Computed properties of HfWZr2S8 (C2/m)

This crystal was modelled from HfTiSn2S8 (C2/m; itself made from SnS2 by substitution) by replacing Sn by Zr, then replacing Ti by W.

PBE: plane-wave DFT (VASP), gave the structure
MACE-MPA-0: machine-learned potential, relaxed for itself

Computing times, on virtual CPUs of a shared server
Method | k-points | One run
PBE (VASP) | 6×6×6 | not given
rSCAN (GPAW) | 6×6×6 | 10 min on 8 CPUs
HSE06 (VASP) | 3×3×3 | not given
MACE-MPA-0 | n/a | under 1 s on 1 CPU
One run is the wall time to compute the 12-atom cell from scratch, at fixed geometry with those k-points, plus any analysis of its bands, orbitals and charges, which differs between methods.

The density of states is a broadened average over interpolated bands, and can be 20% or more from the value at the Fermi level itself. The formation energy's elemental references include the S8 molecule.

Method | Formation energy (eV/atom) | Volume per atom (Å³) | Bulk modulus (GPa) | Density of states within 0.4 eV of E_F (states/eV per atom)
PBE | −1.241 | 22.11 | n/a | 0.38
MACE-MPA-0 | −1.254 | 21.97 | 41 | n/a

It has no band gap in PBE, and the states at the Fermi level are mainly W d and S p. The tight-binding model GFN1-xTB disagrees on the density of states within 0.4 eV of E_F, giving 0.60 states/eV per atom.

At 0 K, MACE-MPA-0 finds it unstable, with imaginary vibration at the zone centre (down to 30i cm⁻¹).

Monoclinic, C2/m (No. 12), with a = 12.078 Å, b = 7.384 Å, c = 7.060 Å, β = 122.6°
S 4i (0.2496, 0, 0.746), 8j (0.0019, 0.239, 0.242), 4i (0.2400, 0, 0.242)
W 2a (0, 0, 0)
Zr 4e (1/4, 1/4, 0)
Hf 2c (0, 0, 1/2)